CsAcSeS (P2/m)

This crystal was built from CsAcS2 (R-3m) by replacing 50% of the S by Se in an ordered pattern.

r2SCAN: meta-GGA DFT (our DFT code), gave the structure
HSE06: hybrid DFT (our DFT code), at the r2SCAN geometry
PBEsol: plane-wave DFT (our DFT code), relaxed for itself
PBEsol+SOC: plane-wave DFT (VASP), at the r2SCAN geometry

Computing times, on virtual CPUs of a shared AMD EPYC server
Method | k-points | One run
r2SCAN (our DFT code) | 6×4×3 | 90 s on 1 CPU
PBEsol (our DFT code) | 6×4×3 | 1.9 min on 1 CPU
PBEsol+SOC (VASP) | 6×4×3 | not given
r2SCAN+D3(BJ)-ATM (our DFT code) | 6×4×3 | 52 s on 1 CPU
TASK (VASP) | 6×4×3 | not given
HISS (our DFT code) | 3×2×2 | 55 s on 2 CPUs
HSE06 (our DFT code) | 3×2×2 | 54 s on 2 CPUs
One run is the wall time to compute the 8-atom cell from scratch, at fixed geometry with those k-points, plus any analysis of its bands, orbitals and charges, which differs between methods.

The formation energy's elemental references include the S8 molecule.

The crystal is monoclinic (P2/m). Its primitive cell in extended XYZ format, in Å:
8
Lattice="4.5534 0 0 0 -7.8878 0.0018 0 2.6311 -8.2959" pbc="T T T"
Se 0 -5.265 -2.455
Se 0 0.009 -5.839
S 2.277 -1.303 -2.618
S 2.277 -3.953 -5.676
Cs 0 0 0
Cs 2.277 -3.944 0.001
Ac 2.277 1.316 -4.148
Ac 0 -2.628 -4.147

Band gap (eV): r2SCAN gives 2.81, HSE06 gives 3.29, PBEsol gives 2.28, PBEsol+SOC gives 2.17
Formation energy (eV/atom): r2SCAN gives −2.145, PBEsol gives −1.840
Volume per atom (Å³): r2SCAN gives 37.24, PBEsol gives 35.67
Mean static permittivity: r2SCAN gives 11.6, PBEsol gives 12.8
Bulk modulus (GPa): PBEsol gives 34
Mean electronic permittivity: r2SCAN gives 4.28, PBEsol gives 4.86
Shear modulus (GPa): PBEsol gives 18
Debye temperature from elasticity (K): PBEsol gives 185

In r2SCAN the gap is nearly direct in this ordered cell; the valence edge is mainly Se p; the conduction edge is mainly Ac d.

At 0 K, r2SCAN finds no imaginary vibration at the zone centre. Its r2SCAN energy of mixing from CsAcS2 and CsAcSe2 in the R-3m structure is +8 meV/atom.